Computed properties of Pt3Co4Ge4 (P3m1)

This crystal was derived from Pt3Ni4Ge4 (P3m1; itself made from Ni7Ge4 by substitution) by replacing Ni by Co.

We optimised the atoms and lattice with plane-wave r2SCAN in VASP, keeping the symmetry. For comparison we relaxed it with PBEsol (VASP) and the machine-learned potential PET-OMat-S.

Computing times, on virtual CPUs of a shared Intel Xeon server
Method | k-points | One run
r2SCAN (VASP) | 10×10×3 | 11 min on 16 CPUs
PBEsol (VASP) | 10×10×3 | 3.3 min on 8 CPUs
PET-OMat-S | n/a | under 1 s on 1 CPU
One run is the wall time to compute the 11-atom cell from scratch, at fixed geometry with those k-points, plus any analysis of its bands, orbitals and charges, which differs between methods.

r2SCAN tends to overstate a metal's moments. The density of states is a broadened average over interpolated bands, and can be 20% or more from the value at the Fermi level itself. The spins were started parallel, and another order may lie lower.

The crystal is trigonal (P3m1). Its primitive cell in POSCAR format:
Pt3Co4Ge4
1.0
0 1.9955 -3.4564
0 1.9955 3.4564
11.2555 0 0
Co Ge Pt
4 4 3
Direct
0 0 0.1376
0 0 0.6177
0.6667 0.3333 0.4915
0.3333 0.6667 0.2252
0.6667 0.3333 0.2553
0.6667 0.3333 0.7016
0.3333 0.6667 0.0128
0.3333 0.6667 0.5017
0 0 0.3691
0 0 0.9166
0.3333 0.6667 0.7708

At 0 K, PET-OMat-S finds no imaginary vibration in a supercell of 44 atoms.

Property | Method and value
Formation energy (eV/atom) | r2SCAN gives −0.137, PBEsol gives −0.230, PET-OMat-S gives −0.186
Spin moment per atom (μB) | r2SCAN gives 0.37, PBEsol gives 0.14
Volume per atom (Å³) | r2SCAN gives 14.12, PBEsol gives 13.59, PET-OMat-S gives 14.25
Bulk modulus (GPa) | PET-OMat-S gives 151
Density of states within 0.4 eV of E_F (states/eV per atom) | r2SCAN gives 0.53, PBEsol gives 0.78

It has no band gap in r2SCAN, and the states at the Fermi level are mainly Co d.